Relaxed structures: C16H12O2

In C16H12O2, every O atom was replaced by S, Se or Te. Each began in the structure of C16H12O2, and the atoms and the lattice relaxed within its symmetry.

C16H12O2 (P21/c), relaxed in rVV10 (our DFT code):
{"group": "P2_1/c", "cell": {"a": 11.025, "b": 7.542, "c": 15.752, "beta": 118.94}, "sites": [["C", "4e", 0.051, 0.6736, 0.9524], ["C", "4e", 0.0831, 0.2068, 0.2952], ["C", "4e", 0.1154, 0.1839, 0.8732], ["C", "4e", 0.1886, 0.1127, 0.2865], ["C", "4e", 0.1898, 0.5732, 0.5304], ["C", "4e", 0.2557, 0.165, 0.9488], ["C", "4e", 0.2894, 0.5497, 0.2402], ["C", "4e", 0.2938, 0.0533, 0.0299], ["C", "4e", 0.3243, 0.126, 0.3583], ["C", "4e", 0.3249, 0.6506, 0.3215], ["C", "4e", 0.3619, 0.2329, 0.4422], ["C", "4e", 0.3918, 0.0531, 0.7324], ["C", "4e", 0.4309, 0.0506, 0.1086], ["C", "4e", 0.4645, 0.6555, 0.3989], ["C", "4e", 0.4726, 0.5539, 0.6943], ["C", "4e", 0.499, 0.2432, 0.5175], ["H", "4e", 0.0244, 0.6916, 0.2614], ["H", "4e", 0.0332, 0.1146, 0.8792], ["H", "4e", 0.042, 0.5799, 0.8966], ["H", "4e", 0.0491, 0.236, 0.5672], ["H", "4e", 0.0915, 0.6079, 0.023], ["H", "4e", 0.1626, 0.0322, 0.2227], ["H", "4e", 0.1824, 0.5478, 0.182], ["H", "4e", 0.2478, 0.729, 0.3292], ["H", "4e", 0.3623, 0.1339, 0.6679], ["H", "4e", 0.396, 0.6338, 0.7016], ["H", "4e", 0.4059, 0.055, 0.3521], ["H", "4e", 0.4202, 0.6697, 0.9886], ["O", "4e", 0.1477, 0.5771, 0.5893], ["O", "4e", 0.1495, 0.693, 0.4569]]}

C16H12Se2 (P21/c), relaxed in rVV10 (our DFT code):
{"group": "P2_1/c", "cell": {"a": 13.85, "b": 6.958, "c": 17.666, "beta": 129.42}, "sites": [["C", "4e", 0.0902, 0.5226, 0.9649], ["C", "4e", 0.0942, 0.2475, 0.2818], ["C", "4e", 0.1399, 0.14, 0.8623], ["C", "4e", 0.177, 0.1384, 0.277], ["C", "4e", 0.2353, 0.6077, 0.529], ["C", "4e", 0.2707, 0.1331, 0.9438], ["C", "4e", 0.2906, 0.538, 0.2301], ["C", "4e", 0.3037, 0.1433, 0.353], ["C", "4e", 0.3203, 0.0203, 0.0283], ["C", "4e", 0.3374, 0.6448, 0.3123], ["C", "4e", 0.3545, 0.2469, 0.9394], ["C", "4e", 0.3716, 0.0775, 0.7253], ["C", "4e", 0.4496, 0.0251, 0.1101], ["C", "4e", 0.468, 0.6427, 0.3947], ["C", "4e", 0.4828, 0.2472, 0.0198], ["C", "4e", 0.4977, 0.0842, 0.8029], ["H", "4e", 0.0063, 0.7417, 0.2785], ["H", "4e", 0.0146, 0.0073, 0.3872], ["H", "4e", 0.0605, 0.6249, 0.9939], ["H", "4e", 0.0756, 0.058, 0.8655], ["H", "4e", 0.1257, 0.1112, 0.5073], ["H", "4e", 0.1396, 0.0506, 0.2125], ["H", "4e", 0.1909, 0.5402, 0.1683], ["H", "4e", 0.2755, 0.7315, 0.3167], ["H", "4e", 0.3328, 0.1642, 0.6603], ["H", "4e", 0.3677, 0.0628, 0.3487], ["H", "4e", 0.4415, 0.6736, 0.7015], ["H", "4e", 0.4542, 0.6694, 0.9847], ["Se", "4e", 0.1533, 0.5252, 0.5714], ["Se", "4e", 0.2253, 0.6492, 0.9754]]}

C16H12Se2 (P21/c), relaxed in r2SCAN+D3(BJ) (our DFT code):
{"group": "P2_1/c", "cell": {"a": 13.785, "b": 6.94, "c": 17.687, "beta": 129.02}, "sites": [["C", "4e", 0.091, 0.526, 0.9656], ["C", "4e", 0.0971, 0.249, 0.2858], ["C", "4e", 0.1416, 0.1388, 0.8652], ["C", "4e", 0.18, 0.1409, 0.281], ["C", "4e", 0.2345, 0.6079, 0.5296], ["C", "4e", 0.2713, 0.1319, 0.9456], ["C", "4e", 0.2949, 0.5373, 0.2323], ["C", "4e", 0.3056, 0.1459, 0.356], ["C", "4e", 0.3197, 0.0198, 0.029], ["C", "4e", 0.3403, 0.6433, 0.3135], ["C", "4e", 0.3552, 0.2449, 0.9413], ["C", "4e", 0.376, 0.0777, 0.7277], ["C", "4e", 0.4477, 0.0242, 0.1097], ["C", "4e", 0.4698, 0.6412, 0.395], ["C", "4e", 0.4823, 0.2452, 0.0206], ["C", "4e", 0.4991, 0.5845, 0.6956], ["H", "4e", 0.0025, 0.7431, 0.2737], ["H", "4e", 0.0187, 0.0122, 0.3896], ["H", "4e", 0.0568, 0.6298, 0.9904], ["H", "4e", 0.0774, 0.0576, 0.8685], ["H", "4e", 0.1277, 0.103, 0.5105], ["H", "4e", 0.1436, 0.054, 0.2173], ["H", "4e", 0.1961, 0.5395, 0.1712], ["H", "4e", 0.2784, 0.7295, 0.3179], ["H", "4e", 0.3385, 0.1633, 0.6634], ["H", "4e", 0.3696, 0.0658, 0.3518], ["H", "4e", 0.4382, 0.6734, 0.7], ["H", "4e", 0.4546, 0.6721, 0.9837], ["Se", "4e", 0.1555, 0.5298, 0.5741], ["Se", "4e", 0.2228, 0.6541, 0.9747]]}

C16H12Te2 (P21/c), relaxed in HSE06+D3 (VASP):
{"group": "P2_1/c", "cell": {"a": 14.304, "b": 7.196, "c": 18.986, "beta": 130.81}, "sites": [["C", "4e", 0.0847, 0.549, 0.9692], ["C", "4e", 0.0965, 0.244, 0.7894], ["C", "4e", 0.1434, 0.1428, 0.8671], ["C", "4e", 0.1759, 0.1539, 0.2836], ["C", "4e", 0.2432, 0.5844, 0.5297], ["C", "4e", 0.2722, 0.1398, 0.9448], ["C", "4e", 0.2923, 0.5655, 0.2465], ["C", "4e", 0.3, 0.1554, 0.3559], ["C", "4e", 0.3232, 0.0384, 0.0266], ["C", "4e", 0.3418, 0.6603, 0.3261], ["C", "4e", 0.352, 0.2452, 0.939], ["C", "4e", 0.3693, 0.0403, 0.7394], ["C", "4e", 0.4509, 0.0471, 0.1036], ["C", "4e", 0.4709, 0.6552, 0.4032], ["C", "4e", 0.4782, 0.2491, 0.0147], ["C", "4e", 0.4933, 0.0504, 0.812], ["H", "4e", 0.0024, 0.7464, 0.7683], ["H", "4e", 0.0063, 0.6433, 0.9273], ["H", "4e", 0.0616, 0.0868, 0.4364], ["H", "4e", 0.0816, 0.0657, 0.8705], ["H", "4e", 0.1166, 0.5372, 0.0389], ["H", "4e", 0.1378, 0.0743, 0.2216], ["H", "4e", 0.1935, 0.5698, 0.1889], ["H", "4e", 0.2831, 0.7399, 0.3323], ["H", "4e", 0.3291, 0.1172, 0.6763], ["H", "4e", 0.3616, 0.0794, 0.3515], ["H", "4e", 0.4494, 0.6334, 0.6943], ["H", "4e", 0.4617, 0.6727, 0.9905], ["Te", "4e", 0.1596, 0.0015, 0.0762], ["Te", "4e", 0.2281, 0.6572, 0.9765]]}

C16H12Te2 (P21/c), relaxed in r2SCAN+D3(BJ) (our DFT code):
{"group": "P2_1/c", "cell": {"a": 14.235, "b": 7.039, "c": 18.86, "beta": 130.81}, "sites": [["C", "4e", 0.0831, 0.5383, 0.9688], ["C", "4e", 0.0958, 0.2424, 0.7868], ["C", "4e", 0.1437, 0.139, 0.8654], ["C", "4e", 0.1751, 0.1534, 0.2804], ["C", "4e", 0.245, 0.5904, 0.5298], ["C", "4e", 0.2732, 0.1366, 0.9434], ["C", "4e", 0.2885, 0.5662, 0.245], ["C", "4e", 0.3004, 0.1542, 0.3531], ["C", "4e", 0.3249, 0.0344, 0.0263], ["C", "4e", 0.3384, 0.6613, 0.3258], ["C", "4e", 0.3533, 0.2449, 0.9371], ["C", "4e", 0.3657, 0.0405, 0.7371], ["C", "4e", 0.4534, 0.0452, 0.104], ["C", "4e", 0.468, 0.6554, 0.4035], ["C", "4e", 0.4804, 0.2499, 0.5134], ["C", "4e", 0.4906, 0.0517, 0.8105], ["H", "4e", 0.0036, 0.7445, 0.7711], ["H", "4e", 0.0065, 0.639, 0.9281], ["H", "4e", 0.0569, 0.0994, 0.4344], ["H", "4e", 0.0822, 0.0598, 0.8694], ["H", "4e", 0.1156, 0.5237, 0.0389], ["H", "4e", 0.1359, 0.0719, 0.2178], ["H", "4e", 0.1893, 0.5708, 0.187], ["H", "4e", 0.2796, 0.7416, 0.3326], ["H", "4e", 0.325, 0.1169, 0.673], ["H", "4e", 0.362, 0.0766, 0.3485], ["H", "4e", 0.4518, 0.6355, 0.6963], ["H", "4e", 0.4599, 0.6694, 0.9923], ["Te", "4e", 0.1595, 0.0014, 0.0756], ["Te", "4e", 0.2293, 0.6437, 0.9765]]}
